Relaxed structures: Ga2AlAsSb2

In Ga2AlAsSb2, every As atom was replaced by N or P. Each began in the structure of Ga2AlAsSb2, and the atoms and the lattice relaxed within its symmetry.

Ga2AlPSb2 (P3m1), relaxed in PBE (VASP):
{"group": "P3m1", "cell": {"a": 4.246, "c": 10.378}, "sites": [["Al", "1a", 0, 0, 0.6864], ["Ga", "1b", "1/3", "2/3", 0.9818], ["Ga", "1c", "2/3", "1/3", 0.3338], ["P", "1a", 0, 0, 0.9157], ["Sb", "1b", "1/3", "2/3", 0.2411], ["Sb", "1c", "2/3", "1/3", 0.5912]]}

Ga2AlPSb2 (P3m1), held on the lattice of Ga2AlAsSb2, relaxed in PBE (VASP):
{"group": "P3m1", "cell": {"a": 4.302, "c": 10.497}, "sites": [["Al", "1a", 0, 0, 0.686], ["Ga", "1b", "1/3", "2/3", 0.982], ["Ga", "1c", "2/3", "1/3", 0.3339], ["P", "1a", 0, 0, 0.9147], ["Sb", "1b", "1/3", "2/3", 0.2417], ["Sb", "1c", "2/3", "1/3", 0.5918]]}
